Relaxed structures: K2AgSb

A uniaxial stress strained K2AgSb along [100]. Positive strain is tensile. The atoms and the rest of the lattice relaxed, so that the only stress is the imposed one.

K2AgSb (Cmcm), relaxed in vdW-DF3-opt1 (Quantum ESPRESSO):
{"group": "Cmcm", "cell": {"a": 10.306, "b": 8.182, "c": 6.177}, "sites": [["Ag", "4b", 0, 0.5, 0], ["K", "8g", 0.173, 0.1496, 0.25], ["Sb", "4c", 0, 0.2301, 0.75]]}

K2AgSb (Cmcm), relaxed in LDA (VASP):
{"group": "Cmcm", "cell": {"a": 10.214, "b": 8.077, "c": 6.059}, "sites": [["Ag", "4b", 0, 0.5, 0], ["K", "8g", 0.1724, 0.1496, 0.25], ["Sb", "4c", 0, 0.2308, 0.75]]}

K2AgSb (Cmcm), relaxed in r2SCAN+SOC (our DFT code):
{"group": "Cmcm", "cell": {"a": 10.487, "b": 8.333, "c": 6.266}, "sites": [["Ag", "4b", 0, 0.5, 0], ["K", "8g", 0.1714, 0.1481, 0.25], ["Sb", "4c", 0, 0.2358, 0.75]]}

K2AgSb (Cmcm), relaxed in B3PW91 (VASP):
{"group": "Cmcm", "cell": {"a": 10.609, "b": 8.387, "c": 6.367}, "sites": [["Ag", "4b", 0, 0.5, 0], ["K", "8g", 0.1717, 0.1474, 0.25], ["Sb", "4c", 0, 0.2382, 0.75]]}

K2AgSb (Cmcm), relaxed in WC (SIESTA):
{"group": "Cmcm", "cell": {"a": 10.391, "b": 8.248, "c": 6.173}, "sites": [["Ag", "4b", 0, 0.5, 0], ["K", "8g", 0.1736, 0.1493, 0.25], ["Sb", "4c", 0, 0.2291, 0.75]]}

K2AgSb (Cmcm), -0.75% uniaxial strain along [100], relaxed in r2SCAN (our DFT code):
{"group": "Cmcm", "cell": {"a": 10.409, "b": 8.346, "c": 6.273}, "sites": [["Ag", "4b", 0, 0.5, 0], ["K", "8g", 0.1714, 0.1472, 0.25], ["Sb", "4c", 0, 0.2362, 0.75]]}

K2AgSb (Cmcm), -0.75% uniaxial strain along [100], relaxed in PBEsol (our DFT code):
{"group": "Cmcm", "cell": {"a": 10.342, "b": 8.217, "c": 6.199}, "sites": [["Ag", "4b", 0, 0.5, 0], ["K", "8g", 0.1724, 0.1485, 0.25], ["Sb", "4c", 0, 0.2343, 0.75]]}

K2AgSb (Cmcm), -0.75% uniaxial strain along [100], relaxed in vdW-DF3-opt1 (Quantum ESPRESSO):
{"group": "Cmcm", "cell": {"a": 10.229, "b": 8.195, "c": 6.181}, "sites": [["Ag", "4b", 0, 0.5, 0], ["K", "8g", 0.173, 0.1487, 0.25], ["Sb", "4c", 0, 0.2305, 0.75]]}

K2AgSb (Cmcm), -0.75% uniaxial strain along [100], relaxed in LDA (VASP):
{"group": "Cmcm", "cell": {"a": 10.137, "b": 8.091, "c": 6.063}, "sites": [["Ag", "4b", 0, 0.5, 0], ["K", "8g", 0.1724, 0.1487, 0.25], ["Sb", "4c", 0, 0.2313, 0.75]]}

K2AgSb (Cmcm), -0.75% uniaxial strain along [100], relaxed in r2SCAN+SOC (our DFT code):
{"group": "Cmcm", "cell": {"a": 10.407, "b": 8.345, "c": 6.27}, "sites": [["Ag", "4b", 0, 0.5, 0], ["K", "8g", 0.1715, 0.1472, 0.25], ["Sb", "4c", 0, 0.2362, 0.75]]}

K2AgSb (Cmcm), -0.75% uniaxial strain along [100], relaxed in B3PW91 (VASP):
{"group": "Cmcm", "cell": {"a": 10.529, "b": 8.398, "c": 6.371}, "sites": [["Ag", "4b", 0, 0.5, 0], ["K", "8g", 0.1719, 0.1466, 0.25], ["Sb", "4c", 0, 0.2385, 0.75]]}

K2AgSb (Cmcm), -0.75% uniaxial strain along [100], relaxed in HSE06 (VASP):
{"group": "Cmcm", "cell": {"a": 10.477, "b": 8.378, "c": 6.335}, "sites": [["Ag", "4b", 0, 0.5, 0], ["K", "8g", 0.1717, 0.1459, 0.25], ["Sb", "4c", 0, 0.2379, 0.75]]}

K2AgSb (Cmcm), -0.75% uniaxial strain along [100], relaxed in WC (SIESTA):
{"group": "Cmcm", "cell": {"a": 10.313, "b": 8.261, "c": 6.176}, "sites": [["Ag", "4b", 0, 0.5, 0], ["K", "8g", 0.1737, 0.1484, 0.25], ["Sb", "4c", 0, 0.2294, 0.75]]}

K2AgSb (Cmcm), -1.5% uniaxial strain along [100], relaxed in r2SCAN (our DFT code):
{"group": "Cmcm", "cell": {"a": 10.33, "b": 8.358, "c": 6.277}, "sites": [["Ag", "4b", 0, 0.5, 0], ["K", "8g", 0.1715, 0.1463, 0.25], ["Sb", "4c", 0, 0.2366, 0.75]]}

K2AgSb (Cmcm), -1.5% uniaxial strain along [100], relaxed in PBEsol (our DFT code):
{"group": "Cmcm", "cell": {"a": 10.264, "b": 8.228, "c": 6.204}, "sites": [["Ag", "4b", 0, 0.5, 0], ["K", "8g", 0.1724, 0.1477, 0.25], ["Sb", "4c", 0, 0.2347, 0.75]]}

K2AgSb (Cmcm), -1.5% uniaxial strain along [100], relaxed in vdW-DF3-opt1 (Quantum ESPRESSO):
{"group": "Cmcm", "cell": {"a": 10.151, "b": 8.209, "c": 6.184}, "sites": [["Ag", "4b", 0, 0.5, 0], ["K", "8g", 0.1729, 0.1478, 0.25], ["Sb", "4c", 0, 0.2309, 0.75]]}

K2AgSb (Cmcm), -1.5% uniaxial strain along [100], relaxed in LDA (VASP):
{"group": "Cmcm", "cell": {"a": 10.061, "b": 8.105, "c": 6.067}, "sites": [["Ag", "4b", 0, 0.5, 0], ["K", "8g", 0.1724, 0.1478, 0.25], ["Sb", "4c", 0, 0.2317, 0.75]]}

K2AgSb (Cmcm), -1.5% uniaxial strain along [100], relaxed in r2SCAN+SOC (our DFT code):
{"group": "Cmcm", "cell": {"a": 10.329, "b": 8.357, "c": 6.273}, "sites": [["Ag", "4b", 0, 0.5, 0], ["K", "8g", 0.1715, 0.1463, 0.25], ["Sb", "4c", 0, 0.2365, 0.75]]}

K2AgSb (Cmcm), -1.5% uniaxial strain along [100], relaxed in B3PW91 (VASP):
{"group": "Cmcm", "cell": {"a": 10.449, "b": 8.409, "c": 6.375}, "sites": [["Ag", "4b", 0, 0.5, 0], ["K", "8g", 0.172, 0.1458, 0.25], ["Sb", "4c", 0, 0.2388, 0.75]]}

K2AgSb (Cmcm), -1.5% uniaxial strain along [100], relaxed in HSE06 (VASP):
{"group": "Cmcm", "cell": {"a": 10.398, "b": 8.389, "c": 6.339}, "sites": [["Ag", "4b", 0, 0.5, 0], ["K", "8g", 0.1718, 0.1451, 0.25], ["Sb", "4c", 0, 0.2382, 0.75]]}

K2AgSb (Cmcm), -1.5% uniaxial strain along [100], relaxed in WC (SIESTA):
{"group": "Cmcm", "cell": {"a": 10.235, "b": 8.273, "c": 6.179}, "sites": [["Ag", "4b", 0, 0.5, 0], ["K", "8g", 0.1737, 0.1476, 0.25], ["Sb", "4c", 0, 0.2299, 0.75]]}

K2AgSb (Cmcm), -2.25% uniaxial strain along [100], relaxed in r2SCAN (our DFT code):
{"group": "Cmcm", "cell": {"a": 10.252, "b": 8.373, "c": 6.279}, "sites": [["Ag", "4b", 0, 0.5, 0], ["K", "8g", 0.1714, 0.1454, 0.25], ["Sb", "4c", 0, 0.2369, 0.75]]}

K2AgSb (Cmcm), -2.25% uniaxial strain along [100], relaxed in PBEsol (our DFT code):
{"group": "Cmcm", "cell": {"a": 10.186, "b": 8.244, "c": 6.205}, "sites": [["Ag", "4b", 0, 0.5, 0], ["K", "8g", 0.1724, 0.1467, 0.25], ["Sb", "4c", 0, 0.2351, 0.75]]}

K2AgSb (Cmcm), -2.25% uniaxial strain along [100], relaxed in vdW-DF3-opt1 (Quantum ESPRESSO):
{"group": "Cmcm", "cell": {"a": 10.074, "b": 8.224, "c": 6.188}, "sites": [["Ag", "4b", 0, 0.5, 0], ["K", "8g", 0.1728, 0.1468, 0.25], ["Sb", "4c", 0, 0.2313, 0.75]]}

K2AgSb (Cmcm), -2.25% uniaxial strain along [100], relaxed in LDA (VASP):
{"group": "Cmcm", "cell": {"a": 9.984, "b": 8.12, "c": 6.071}, "sites": [["Ag", "4b", 0, 0.5, 0], ["K", "8g", 0.1723, 0.1469, 0.25], ["Sb", "4c", 0, 0.2322, 0.75]]}

K2AgSb (Cmcm), -2.25% uniaxial strain along [100], relaxed in r2SCAN+SOC (our DFT code):
{"group": "Cmcm", "cell": {"a": 10.25, "b": 8.371, "c": 6.276}, "sites": [["Ag", "4b", 0, 0.5, 0], ["K", "8g", 0.1715, 0.1454, 0.25], ["Sb", "4c", 0, 0.2369, 0.75]]}

K2AgSb (Cmcm), -2.25% uniaxial strain along [100], relaxed in B3PW91 (VASP):
{"group": "Cmcm", "cell": {"a": 10.37, "b": 8.419, "c": 6.379}, "sites": [["Ag", "4b", 0, 0.5, 0], ["K", "8g", 0.172, 0.145, 0.25], ["Sb", "4c", 0, 0.2391, 0.75]]}

K2AgSb (Cmcm), -2.25% uniaxial strain along [100], relaxed in HSE06 (VASP):
{"group": "Cmcm", "cell": {"a": 10.319, "b": 8.401, "c": 6.343}, "sites": [["Ag", "4b", 0, 0.5, 0], ["K", "8g", 0.1718, 0.1443, 0.25], ["Sb", "4c", 0, 0.2385, 0.75]]}

K2AgSb (Cmcm), -2.25% uniaxial strain along [100], relaxed in WC (SIESTA):
{"group": "Cmcm", "cell": {"a": 10.157, "b": 8.285, "c": 6.183}, "sites": [["Ag", "4b", 0, 0.5, 0], ["K", "8g", 0.1736, 0.1467, 0.25], ["Sb", "4c", 0, 0.2303, 0.75]]}

K2AgSb (Cmcm), -2.25% uniaxial strain along [100], other dimensions held, relaxed in r2SCAN (our DFT code):
{"group": "Cmcm", "cell": {"a": 10.252, "b": 8.337, "c": 6.267}, "sites": [["Ag", "4b", 0, 0.5, 0], ["K", "8g", 0.1715, 0.1458, 0.25], ["Sb", "4c", 0, 0.236, 0.75]]}

K2AgSb (Cmcm), -2.25% uniaxial strain along [100], other dimensions held, relaxed in PBEsol (our DFT code):
{"group": "Cmcm", "cell": {"a": 10.186, "b": 8.207, "c": 6.194}, "sites": [["Ag", "4b", 0, 0.5, 0], ["K", "8g", 0.1725, 0.1472, 0.25], ["Sb", "4c", 0, 0.234, 0.75]]}

K2AgSb (Cmcm), -2.25% uniaxial strain along [100], other dimensions held, relaxed in vdW-DF3-opt1 (Quantum ESPRESSO):
{"group": "Cmcm", "cell": {"a": 10.074, "b": 8.182, "c": 6.177}, "sites": [["Ag", "4b", 0, 0.5, 0], ["K", "8g", 0.1729, 0.1477, 0.25], ["Sb", "4c", 0, 0.2302, 0.75]]}

K2AgSb (Cmcm), -2.25% uniaxial strain along [100], other dimensions held, relaxed in LDA (VASP):
{"group": "Cmcm", "cell": {"a": 9.984, "b": 8.077, "c": 6.059}, "sites": [["Ag", "4b", 0, 0.5, 0], ["K", "8g", 0.1724, 0.1475, 0.25], ["Sb", "4c", 0, 0.2309, 0.75]]}

K2AgSb (Cmcm), -2.25% uniaxial strain along [100], other dimensions held, relaxed in r2SCAN+SOC (our DFT code):
{"group": "Cmcm", "cell": {"a": 10.25, "b": 8.334, "c": 6.265}, "sites": [["Ag", "4b", 0, 0.5, 0], ["K", "8g", 0.1715, 0.1459, 0.25], ["Sb", "4c", 0, 0.2359, 0.75]]}

K2AgSb (Cmcm), -2.25% uniaxial strain along [100], other dimensions held, relaxed in B3PW91 (VASP):
{"group": "Cmcm", "cell": {"a": 10.37, "b": 8.388, "c": 6.367}, "sites": [["Ag", "4b", 0, 0.5, 0], ["K", "8g", 0.1721, 0.1453, 0.25], ["Sb", "4c", 0, 0.2383, 0.75]]}

K2AgSb (Cmcm), -2.25% uniaxial strain along [100], other dimensions held, relaxed in HSE06 (VASP):
{"group": "Cmcm", "cell": {"a": 10.319, "b": 8.369, "c": 6.33}, "sites": [["Ag", "4b", 0, 0.5, 0], ["K", "8g", 0.1718, 0.1446, 0.25], ["Sb", "4c", 0, 0.2377, 0.75]]}

K2AgSb (Cmcm), -2.25% uniaxial strain along [100], other dimensions held, relaxed in WC (SIESTA):
{"group": "Cmcm", "cell": {"a": 10.157, "b": 8.248, "c": 6.173}, "sites": [["Ag", "4b", 0, 0.5, 0], ["K", "8g", 0.1737, 0.1472, 0.25], ["Sb", "4c", 0, 0.2293, 0.75]]}
